Computed properties of SnIn2GeN4 (I-42m)

SnIn2GeN4 was modelled from MgIn2GeN4 (I-42m) by replacing Mg by Sn.

Method
Structure relaxed by r2SCAN in our DFT code. Relaxed separately: the hybrid HSE06 (our DFT code), the machine-learned potential SevenNet-l3i5 and the hybrid HISS (our DFT code).

Computing times, on virtual CPUs of a shared AMD EPYC server
Method | k-points | One run
r2SCAN (our DFT code) | 11×11×11 | 1.9 min on 1 CPU
rSCAN (VASP) | 11×11×11 | not given
TASK (VASP) | 11×11×11 | not given
HSE06 (our DFT code) | 10×10×10 | 73 s on 16 CPUs
HISS (our DFT code) | 10×10×10 | 72 s on 12 CPUs
SevenNet-l3i5 | n/a | under 1 s on 1 CPU
One run is the wall time to compute the 8-atom cell from scratch, at fixed geometry with those k-points, plus any analysis of its bands, orbitals and charges, which differs between methods.

A machine-learned potential finds that this structure, once disturbed, distorts and gains at least 11 meV per atom. HSE06 tends to make a metal's bands too wide and its moments too large, so a GGA is often nearer to measurement. HISS tends to make a metal's bands too wide and its moments too large, so a GGA is often nearer to measurement. HISS is a doubly range-separated hybrid on PBE, with exact exchange only at middle range. The density of states is a broadened average over interpolated bands, and can be 20% or more from the value at the Fermi level itself.

Properties
Property | r2SCAN | HSE06 | SevenNet-l3i5 | HISS
Formation energy (eV/atom) | 0.125 | 0.276 | 0.165 | n/a
Volume per atom (Å³) | 15.09 | 15.01 | 15.52 | 14.72
Density of states at E_F (states/eV per atom) | 0.10 | 0.06 | n/a | n/a
Highest phonon at Γ (cm⁻¹) | 669 | 691 | 584 | n/a

It has no band gap in r2SCAN. It has none in HSE06 either.

Stability
At 0 K, r2SCAN finds no imaginary vibration at the zone centre, though PBEsol in our DFT code finds it unstable against strain. In r2SCAN it is unstable against its elements.

Structure
The crystal is tetragonal (I-42m). Its primitive cell in extended XYZ format, in Å:
8
Lattice="-2.5488 2.5488 4.6453 2.5488 -2.5488 4.6453 2.5488 2.5488 -4.6453" pbc="T T T"
N 1.071 -1.071 3.529
N 1.478 1.478 1.117
N -1.071 1.071 3.529
N 1.071 1.071 5.762
Sn 0 0 0
Ge 0 0 4.645
In 2.549 0 2.323
In 0 2.549 2.323